TaW6Mo (P2/m)

The starting structure is that of W (Im-3m), with 1/8 of the W replaced by Ta and 1/8 of the W replaced by Mo in one ordered arrangement.

Method
PBEsol: plane-wave DFT (VASP), gave the structure
PET-OMAD-S: machine-learned potential, relaxed for itself

Computing times, on virtual CPUs of a shared server
Method | k-points | One run
PBEsol (VASP) | 14×9×4 | 3.2 min on 2 CPUs
r2SCAN (VASP) | 14×9×4 | 2.7 min on 4 CPUs
PET-OMAD-S | n/a | under 1 s on 1 CPU
One run is the wall time to compute the 8-atom cell from scratch, at fixed geometry with those k-points, plus any analysis of its bands, orbitals and charges, which differs between methods.

The density of states is a broadened average over interpolated bands, and can be 20% or more from the value at the Fermi level itself. The k-mesh alone can make changes of about 3% in the density of states, so its trend here is hardly resolved.

Structure
The crystal is monoclinic (P2/m). Its primitive cell in extended XYZ format, in Å:
8
Lattice="-2.7421 0 0 0 -4.4769 0 0.9132 0 10.3396" pbc="T T T"
Mo -0.914 -2.238 5.17
Ta 0 -2.238 0
W -0.908 0 9.021
W -0.921 0 1.318
W -1.814 -2.238 2.615
W -0.001 0 3.895
W -1.827 0 6.445
W -0.015 -2.238 7.725

Stability
At 0 K, PET-OMAD-S finds no imaginary vibration in a supercell of 64 atoms.

Properties
Method | Formation energy (eV/atom) | Volume per atom (Å³) | Bulk modulus (GPa) | Density of states at E_F (states/eV per atom)
PBEsol | −0.045 | 15.87 | n/a | 0.43
PET-OMAD-S | −0.028 | 15.86 | 275 | n/a

It has no band gap in PBEsol, and the states at the Fermi level are mainly W d.